Relaxed structures: RbCoSe2

In RbCoSe2, every Co atom was replaced by V, Cr or Fe. Each began in the structure of RbCoSe2, and the atoms and the lattice relaxed within its symmetry.

RbCoSe2 (I-4m2), relaxed in PBEsol (our DFT code):
{"group": "I-4m2", "cell": {"a": 3.963, "c": 12.388}, "sites": [["Co", "2d", 0, 0.5, 0.75], ["Rb", "2a", 0, 0, 0], ["Se", "4e", 0, 0, 0.3331]]}

RbCoSe2 (I-4m2), relaxed in LDA (VASP):
{"group": "I-4m2", "cell": {"a": 3.923, "c": 12.128}, "sites": [["Co", "2d", 0, 0.5, 0.75], ["Rb", "2a", 0, 0, 0], ["Se", "4e", 0, 0, 0.3347]]}

RbCoSe2 (I-4m2), relaxed in HISS (our DFT code):
{"group": "I-4m2", "cell": {"a": 4.001, "c": 12.677}, "sites": [["Co", "2d", 0, 0.5, 0.75], ["Rb", "2a", 0, 0, 0], ["Se", "4e", 0, 0, 0.3303]]}

RbVSe2 (I-4m2), spin-polarized, relaxed in r2SCAN (our DFT code):
{"group": "I-4m2", "cell": {"a": 4.016, "c": 14.175}, "sites": [["Rb", "2a", 0, 0, 0], ["Se", "4e", 0, 0, 0.347], ["V", "2d", 0, 0.5, 0.75]]}

RbVSe2 (I-4m2), spin-polarized, relaxed in HSE06 (our DFT code):
{"group": "I-4m2", "cell": {"a": 4.001, "c": 14.48}, "sites": [["Rb", "2a", 0, 0, 0], ["Se", "4e", 0, 0, 0.3487], ["V", "2d", 0, 0.5, 0.75]]}

RbCrSe2 (I-4m2), spin-polarized, relaxed in r2SCAN (our DFT code):
{"group": "I-4m2", "cell": {"a": 4.071, "c": 13.657}, "sites": [["Cr", "2d", 0, 0.5, 0.75], ["Rb", "2a", 0, 0, 0], ["Se", "4e", 0, 0, 0.3449]]}

RbCrSe2 (I-4m2), spin-polarized, relaxed in HSE06 (our DFT code):
{"group": "I-4m2", "cell": {"a": 4.147, "c": 13.529}, "sites": [["Cr", "2d", 0, 0.5, 0.75], ["Rb", "2a", 0, 0, 0], ["Se", "4e", 0, 0, 0.3426]]}

RbFeSe2 (I-4m2), spin-polarized, not the ground state, relaxed in LDA (VASP) (doubtful):
{"group": "I-4m2", "cell": {"a": 3.857, "c": 12.58}, "sites": [["Fe", "2d", 0, 0.5, 0.75], ["Rb", "2a", 0, 0, 0], ["Se", "4e", 0, 0, 0.3371]]}

RbFeSe2 (I-4m2), spin-polarized, not the ground state, relaxed in r2SCAN (our DFT code) (doubtful):
{"group": "I-4m2", "cell": {"a": 3.958, "c": 14.363}, "sites": [["Fe", "2d", 0, 0.5, 0.75], ["Rb", "2a", 0, 0, 0], ["Se", "4e", 0, 0, 0.3481]]}

RbFeSe2 (I-4m2), spin-polarized, not the ground state, relaxed in HSE06 (our DFT code) (doubtful):
{"group": "I-4m2", "cell": {"a": 4.008, "c": 14.315}, "sites": [["Fe", "2d", 0, 0.5, 0.75], ["Rb", "2a", 0, 0, 0], ["Se", "4e", 0, 0, 0.3476]]}
